Relaxed structures: Nb2Sn3SSe9

Biaxial strain was applied to Nb2Sn3SSe9 in the (0001) plane. Positive strain is tensile. The atoms and the rest of the lattice relaxed, so that the only stress is the imposed one.

Nb2Sn3SSe9 (P3m1), +1.5% biaxial strain in the (0001) plane, relaxed in r2SCAN+rVV10 (VASP):
{"group": "P3m1", "cell": {"a": 3.746, "c": 30.571}, "sites": [["Nb", "1a", 0, 0, 0.5982], ["Nb", "1a", 0, 0, 0.9989], ["S", "1b", "1/3", "2/3", 0.454], ["Se", "1b", "1/3", "2/3", 0.0492], ["Se", "1b", "1/3", "2/3", 0.2517], ["Se", "1b", "1/3", "2/3", 0.6485], ["Se", "1b", "1/3", "2/3", 0.8511], ["Se", "1c", "2/3", "1/3", 0.1466], ["Se", "1c", "2/3", "1/3", 0.3544], ["Se", "1c", "2/3", "1/3", 0.548], ["Se", "1c", "2/3", "1/3", 0.746], ["Se", "1c", "2/3", "1/3", 0.9487], ["Sn", "1a", 0, 0, 0.1992], ["Sn", "1a", 0, 0, 0.4067], ["Sn", "1a", 0, 0, 0.7986]]}

Nb2Sn3SSe9 (P3m1), +1.5% biaxial strain in the (0001) plane, relaxed in rev-vdW-DF2 (VASP):
{"group": "P3m1", "cell": {"a": 3.751, "c": 30.127}, "sites": [["Nb", "1a", 0, 0, 0.5983], ["Nb", "1a", 0, 0, 0.9988], ["S", "1b", "1/3", "2/3", 0.4563], ["Se", "1b", "1/3", "2/3", 0.0502], ["Se", "1b", "1/3", "2/3", 0.2532], ["Se", "1b", "1/3", "2/3", 0.6498], ["Se", "1b", "1/3", "2/3", 0.8529], ["Se", "1c", "2/3", "1/3", 0.1444], ["Se", "1c", "2/3", "1/3", 0.3532], ["Se", "1c", "2/3", "1/3", 0.5469], ["Se", "1c", "2/3", "1/3", 0.7441], ["Se", "1c", "2/3", "1/3", 0.9473], ["Sn", "1a", 0, 0, 0.1988], ["Sn", "1a", 0, 0, 0.4073], ["Sn", "1a", 0, 0, 0.7985]]}

Nb2Sn3SSe9 (P3m1), +3% biaxial strain in the (0001) plane, relaxed in r2SCAN+rVV10 (VASP):
{"group": "P3m1", "cell": {"a": 3.801, "c": 30.226}, "sites": [["Nb", "1a", 0, 0, 0.5981], ["Nb", "1a", 0, 0, 0.999], ["S", "1b", "1/3", "2/3", 0.454], ["Se", "1b", "1/3", "2/3", 0.049], ["Se", "1b", "1/3", "2/3", 0.2519], ["Se", "1b", "1/3", "2/3", 0.6481], ["Se", "1b", "1/3", "2/3", 0.8511], ["Se", "1c", "2/3", "1/3", 0.1468], ["Se", "1c", "2/3", "1/3", 0.3544], ["Se", "1c", "2/3", "1/3", 0.5481], ["Se", "1c", "2/3", "1/3", 0.7459], ["Se", "1c", "2/3", "1/3", 0.949], ["Sn", "1a", 0, 0, 0.1994], ["Sn", "1a", 0, 0, 0.4067], ["Sn", "1a", 0, 0, 0.7985]]}

Nb2Sn3SSe9 (P3m1), +3% biaxial strain in the (0001) plane, relaxed in rev-vdW-DF2 (VASP):
{"group": "P3m1", "cell": {"a": 3.807, "c": 29.771}, "sites": [["Nb", "1a", 0, 0, 0.5981], ["Nb", "1a", 0, 0, 0.9989], ["S", "1b", "1/3", "2/3", 0.4562], ["Se", "1b", "1/3", "2/3", 0.0501], ["Se", "1b", "1/3", "2/3", 0.2535], ["Se", "1b", "1/3", "2/3", 0.6493], ["Se", "1b", "1/3", "2/3", 0.8529], ["Se", "1c", "2/3", "1/3", 0.1447], ["Se", "1c", "2/3", "1/3", 0.3531], ["Se", "1c", "2/3", "1/3", 0.5469], ["Se", "1c", "2/3", "1/3", 0.744], ["Se", "1c", "2/3", "1/3", 0.9476], ["Sn", "1a", 0, 0, 0.1991], ["Sn", "1a", 0, 0, 0.4072], ["Sn", "1a", 0, 0, 0.7985]]}

Nb2Sn3SSe9 (P3m1), +4.5% biaxial strain in the (0001) plane, relaxed in r2SCAN+rVV10 (VASP):
{"group": "P3m1", "cell": {"a": 3.856, "c": 29.865}, "sites": [["Nb", "1a", 0, 0, 0.598], ["Nb", "1a", 0, 0, 0.999], ["S", "1b", "1/3", "2/3", 0.4539], ["Se", "1b", "1/3", "2/3", 0.0488], ["Se", "1b", "1/3", "2/3", 0.252], ["Se", "1b", "1/3", "2/3", 0.6478], ["Se", "1b", "1/3", "2/3", 0.8511], ["Se", "1c", "2/3", "1/3", 0.1469], ["Se", "1c", "2/3", "1/3", 0.3545], ["Se", "1c", "2/3", "1/3", 0.5483], ["Se", "1c", "2/3", "1/3", 0.7459], ["Se", "1c", "2/3", "1/3", 0.9492], ["Sn", "1a", 0, 0, 0.1995], ["Sn", "1a", 0, 0, 0.4067], ["Sn", "1a", 0, 0, 0.7985]]}

Nb2Sn3SSe9 (P3m1), +4.5% biaxial strain in the (0001) plane, relaxed in rev-vdW-DF2 (VASP):
{"group": "P3m1", "cell": {"a": 3.862, "c": 29.39}, "sites": [["Nb", "1a", 0, 0, 0.5978], ["Nb", "1a", 0, 0, 0.9991], ["S", "1b", "1/3", "2/3", 0.4558], ["Se", "1b", "1/3", "2/3", 0.0501], ["Se", "1b", "1/3", "2/3", 0.2541], ["Se", "1b", "1/3", "2/3", 0.6488], ["Se", "1b", "1/3", "2/3", 0.853], ["Se", "1c", "2/3", "1/3", 0.145], ["Se", "1c", "2/3", "1/3", 0.3526], ["Se", "1c", "2/3", "1/3", 0.5468], ["Se", "1c", "2/3", "1/3", 0.7439], ["Se", "1c", "2/3", "1/3", 0.9481], ["Sn", "1a", 0, 0, 0.1996], ["Sn", "1a", 0, 0, 0.4068], ["Sn", "1a", 0, 0, 0.7985]]}

Nb2Sn3SSe9 (P3m1), +4.5% biaxial strain in the (0001) plane, other dimensions held, relaxed in r2SCAN+rVV10 (VASP):
{"group": "P3m1", "cell": {"a": 3.856, "c": 30.904}, "sites": [["Nb", "1a", 0, 0, 0.5982], ["Nb", "1a", 0, 0, 0.9988], ["S", "1b", "1/3", "2/3", 0.453], ["Se", "1b", "1/3", "2/3", 0.0471], ["Se", "1b", "1/3", "2/3", 0.2497], ["Se", "1b", "1/3", "2/3", 0.6465], ["Se", "1b", "1/3", "2/3", 0.8496], ["Se", "1c", "2/3", "1/3", 0.1478], ["Se", "1c", "2/3", "1/3", 0.3566], ["Se", "1c", "2/3", "1/3", 0.55], ["Se", "1c", "2/3", "1/3", 0.7476], ["Se", "1c", "2/3", "1/3", 0.9505], ["Sn", "1a", 0, 0, 0.1987], ["Sn", "1a", 0, 0, 0.4072], ["Sn", "1a", 0, 0, 0.7986]]}

Nb2Sn3SSe9 (P3m1), +4.5% biaxial strain in the (0001) plane, other dimensions held, relaxed in rev-vdW-DF2 (VASP):
{"group": "P3m1", "cell": {"a": 3.862, "c": 30.468}, "sites": [["Nb", "1a", 0, 0, 0.5984], ["Nb", "1a", 0, 0, 0.9985], ["S", "1b", "1/3", "2/3", 0.4554], ["Se", "1b", "1/3", "2/3", 0.0479], ["Se", "1b", "1/3", "2/3", 0.2512], ["Se", "1b", "1/3", "2/3", 0.6478], ["Se", "1b", "1/3", "2/3", 0.8512], ["Se", "1c", "2/3", "1/3", 0.1456], ["Se", "1c", "2/3", "1/3", 0.3555], ["Se", "1c", "2/3", "1/3", 0.5491], ["Se", "1c", "2/3", "1/3", 0.7456], ["Se", "1c", "2/3", "1/3", 0.9491], ["Sn", "1a", 0, 0, 0.1984], ["Sn", "1a", 0, 0, 0.4079], ["Sn", "1a", 0, 0, 0.7984]]}
